Relaxed structures: Mg2SiO4

In Mg2SiO4, one Mg atom in 8 (site 1 of 3) was replaced by Na, In or Bi. All runs used one cell of 28 atoms, in which the atoms and the lattice relaxed.

Mg2SiO4 (Imma), relaxed in r2SCAN+D3(BJ):
{"group": "Imma", "cell": {"a": 5.681, "b": 11.401, "c": 8.21}, "sites": [["Mg", "4a", 0, 0, 0], ["Mg", "4e", 0, 0.25, 0.9714], ["Mg", "8g", 0.25, 0.1275, 0.25], ["O", "4e", 0, 0.25, 0.2181], ["O", "4e", 0, 0.25, 0.7179], ["O", "8h", 0, 0.0095, 0.745], ["O", "16j", 0.2393, 0.1228, 0.5072], ["Si", "8h", 0, 0.1198, 0.6171]]}

Na substituting for Mg (site 1 of 3) in Mg2SiO4 (Imma), 1 in 8, spin-polarized, relaxed in r2SCAN:
{"group": "C2/m", "cell": {"a": 13.942, "b": 5.773, "c": 8.267, "beta": 124.57}, "sites": [["Mg", "2d", 0, 0.5, 0.5], ["Mg", "4i", 0.2466, 0, 0.2806], ["Mg", "8j", 0.122, 0.2488, 0.8738], ["Na", "2a", 0, 0, 0], ["O", "4i", 0.0109, 0, 0.2821], ["O", "4i", 0.0121, 0.5, 0.255], ["O", "4i", 0.249, 0, 0.5328], ["O", "4i", 0.2494, 0, 0.0274], ["O", "8j", 0.1241, 0.2418, 0.6209], ["O", "8j", 0.1306, 0.2686, 0.1339], ["Si", "4i", 0.12, 0, 0.511], ["Si", "4i", 0.1245, 0.5, 0.2389]]}

Na substituting for Mg (site 1 of 3) in Mg2SiO4 (Imma), 1 in 8, spin-polarized, relaxed in PBEsol:
{"group": "C2/m", "cell": {"a": 13.981, "b": 5.783, "c": 8.309, "beta": 124.72}, "sites": [["Mg", "2d", 0, 0.5, 0.5], ["Mg", "4i", 0.2464, 0, 0.279], ["Mg", "8j", 0.1226, 0.2491, 0.8745], ["Na", "2a", 0, 0, 0], ["O", "4i", 0.0104, 0, 0.281], ["O", "4i", 0.0115, 0.5, 0.2561], ["O", "4i", 0.2488, 0, 0.5315], ["O", "4i", 0.2493, 0, 0.0302], ["O", "8j", 0.1241, 0.2419, 0.6209], ["O", "8j", 0.1299, 0.2689, 0.134], ["Si", "4i", 0.1199, 0, 0.5106], ["Si", "4i", 0.1241, 0.5, 0.24]]}

Na substituting for Mg (site 1 of 3) in Mg2SiO4 (Imma), 1 in 8, spin-polarized, relaxed in r2SCAN+D3(BJ):
{"group": "C2/m", "cell": {"a": 13.889, "b": 5.752, "c": 8.229, "beta": 124.53}, "sites": [["Mg", "2d", 0, 0.5, 0.5], ["Mg", "4i", 0.2466, 0, 0.2802], ["Mg", "8j", 0.1219, 0.2488, 0.8737], ["Na", "2a", 0, 0, 0], ["O", "4i", 0.0107, 0, 0.2816], ["O", "4i", 0.0117, 0.5, 0.255], ["O", "4i", 0.2491, 0, 0.5322], ["O", "4i", 0.2495, 0, 0.0266], ["O", "8j", 0.1242, 0.2423, 0.6211], ["O", "8j", 0.1306, 0.2682, 0.1336], ["Si", "4i", 0.1201, 0, 0.5108], ["Si", "4i", 0.1244, 0.5, 0.2388]]}

In substituting for Mg (site 1 of 3) in Mg2SiO4 (Imma), 1 in 8, relaxed in r2SCAN:
{"group": "C2/m", "cell": {"a": 14.172, "b": 5.821, "c": 8.391, "beta": 125.03}, "sites": [["In", "2a", 0, 0, 0], ["Mg", "2d", 0, 0.5, 0.5], ["Mg", "4i", 0.2486, 0.5, 0.7197], ["Mg", "8j", 0.1293, 0.251, 0.8759], ["O", "4i", 0.0083, 0, 0.2846], ["O", "4i", 0.0123, 0.5, 0.2558], ["O", "4i", 0.2465, 0, 0.5274], ["O", "4i", 0.2491, 0, 0.0338], ["O", "8j", 0.1238, 0.241, 0.6181], ["O", "8j", 0.1337, 0.2741, 0.141], ["Si", "4i", 0.1205, 0, 0.5122], ["Si", "4i", 0.1257, 0.5, 0.2474]]}

In substituting for Mg (site 1 of 3) in Mg2SiO4 (Imma), 1 in 8, relaxed in PBEsol:
{"group": "C2/m", "cell": {"a": 14.195, "b": 5.832, "c": 8.409, "beta": 125.07}, "sites": [["In", "2a", 0, 0, 0], ["Mg", "2d", 0, 0.5, 0.5], ["Mg", "4i", 0.2487, 0.5, 0.7194], ["Mg", "8j", 0.1293, 0.2509, 0.876], ["O", "4i", 0.0077, 0, 0.2832], ["O", "4i", 0.0118, 0.5, 0.2559], ["O", "4i", 0.2465, 0, 0.5271], ["O", "4i", 0.2491, 0, 0.0343], ["O", "8j", 0.1238, 0.2417, 0.6183], ["O", "8j", 0.1334, 0.2735, 0.1402], ["Si", "4i", 0.1202, 0, 0.512], ["Si", "4i", 0.1253, 0.5, 0.2471]]}

In substituting for Mg (site 1 of 3) in Mg2SiO4 (Imma), 1 in 8, relaxed in r2SCAN+D3(BJ):
{"group": "C2/m", "cell": {"a": 14.118, "b": 5.802, "c": 8.354, "beta": 125.01}, "sites": [["In", "2a", 0, 0, 0], ["Mg", "2d", 0, 0.5, 0.5], ["Mg", "4i", 0.2486, 0.5, 0.72], ["Mg", "8j", 0.1293, 0.2511, 0.876], ["O", "4i", 0.0078, 0, 0.284], ["O", "4i", 0.0119, 0.5, 0.2556], ["O", "4i", 0.2464, 0, 0.5265], ["O", "4i", 0.249, 0, 0.0333], ["O", "8j", 0.1238, 0.2415, 0.6181], ["O", "8j", 0.1338, 0.274, 0.1411], ["Si", "4i", 0.1204, 0, 0.512], ["Si", "4i", 0.1256, 0.5, 0.2477]]}

In substituting for Mg (site 1 of 3) in Mg2SiO4 (Imma), 1 in 8, relaxed in HSE06:
{"group": "C2/m", "cell": {"a": 14.176, "b": 5.817, "c": 8.404, "beta": 125.09}, "sites": [["In", "2a", 0, 0, 0], ["Mg", "2d", 0, 0.5, 0.5], ["Mg", "4i", 0.2485, 0.5, 0.7196], ["Mg", "8j", 0.1293, 0.2509, 0.8756], ["O", "4i", 0.0085, 0, 0.2849], ["O", "4i", 0.0128, 0.5, 0.256], ["O", "4i", 0.2464, 0, 0.5281], ["O", "4i", 0.2491, 0, 0.0344], ["O", "8j", 0.1237, 0.2408, 0.6181], ["O", "8j", 0.1334, 0.274, 0.1409], ["Si", "4i", 0.1205, 0, 0.5123], ["Si", "4i", 0.1258, 0.5, 0.2473]]}

Bi substituting for Mg (site 1 of 3) in Mg2SiO4 (Imma), 1 in 8, spin-polarized, relaxed in r2SCAN:
{"group": "C2/m", "cell": {"a": 14.09, "b": 5.766, "c": 8.954, "beta": 124.73}, "sites": [["Bi", "2a", 0, 0, 0], ["Mg", "2d", 0, 0.5, 0.5], ["Mg", "4i", 0.2491, 0, 0.2851], ["Mg", "8j", 0.1284, 0.2434, 0.8533], ["O", "4i", 0.0067, 0.5, 0.2652], ["O", "4i", 0.0092, 0, 0.3089], ["O", "4i", 0.2466, 0, 0.5224], ["O", "4i", 0.2477, 0, 0.0366], ["O", "8j", 0.1273, 0.2429, 0.6184], ["O", "8j", 0.1355, 0.272, 0.1753], ["Si", "4i", 0.1228, 0, 0.5155], ["Si", "4i", 0.1256, 0.5, 0.2692]]}

Bi substituting for Mg (site 1 of 3) in Mg2SiO4 (Imma), 1 in 8, spin-polarized, relaxed in PBEsol:
{"group": "C2/m", "cell": {"a": 14.117, "b": 5.805, "c": 8.762, "beta": 124.21}, "sites": [["Bi", "2a", 0, 0, 0], ["Mg", "2d", 0, 0.5, 0.5], ["Mg", "4i", 0.2497, 0.5, 0.7179], ["Mg", "8j", 0.1287, 0.2457, 0.8627], ["O", "4i", 0.008, 0.5, 0.2613], ["O", "4i", 0.0107, 0, 0.3061], ["O", "4i", 0.2469, 0, 0.524], ["O", "4i", 0.2488, 0, 0.0361], ["O", "8j", 0.1267, 0.2437, 0.6208], ["O", "8j", 0.1368, 0.2739, 0.1649], ["Si", "4i", 0.1227, 0, 0.5177], ["Si", "4i", 0.1264, 0.5, 0.2637]]}

Bi substituting for Mg (site 1 of 3) in Mg2SiO4 (Imma), 1 in 8, spin-polarized, relaxed in r2SCAN+D3(BJ):
{"group": "C2/m", "cell": {"a": 14.04, "b": 5.77, "c": 8.737, "beta": 124.19}, "sites": [["Bi", "2a", 0, 0, 0], ["Mg", "2d", 0, 0.5, 0.5], ["Mg", "4i", 0.2496, 0.5, 0.7182], ["Mg", "8j", 0.1286, 0.2453, 0.8613], ["O", "4i", 0.0077, 0.5, 0.2613], ["O", "4i", 0.0107, 0, 0.3078], ["O", "4i", 0.2471, 0, 0.5235], ["O", "4i", 0.2487, 0, 0.0353], ["O", "8j", 0.1269, 0.2435, 0.6205], ["O", "8j", 0.1369, 0.2738, 0.167], ["Si", "4i", 0.1231, 0, 0.5176], ["Si", "4i", 0.1265, 0.5, 0.2649]]}

Bi substituting for Mg (site 1 of 3) in Mg2SiO4 (Imma), 1 in 8, spin-polarized, relaxed in HSE06:
{"group": "C2/m", "cell": {"a": 14.095, "b": 5.748, "c": 9.092, "beta": 125.17}, "sites": [["Bi", "2a", 0, 0, 0], ["Mg", "2d", 0, 0.5, 0.5], ["Mg", "4i", 0.2483, 0, 0.2886], ["Mg", "8j", 0.1288, 0.2426, 0.8486], ["O", "4i", 0.0059, 0.5, 0.2675], ["O", "4i", 0.0081, 0, 0.3101], ["O", "4i", 0.2463, 0, 0.5225], ["O", "4i", 0.2466, 0, 0.0366], ["O", "8j", 0.1277, 0.2428, 0.6174], ["O", "8j", 0.134, 0.2706, 0.1798], ["Si", "4i", 0.1224, 0, 0.5146], ["Si", "4i", 0.1248, 0.5, 0.2716]]}
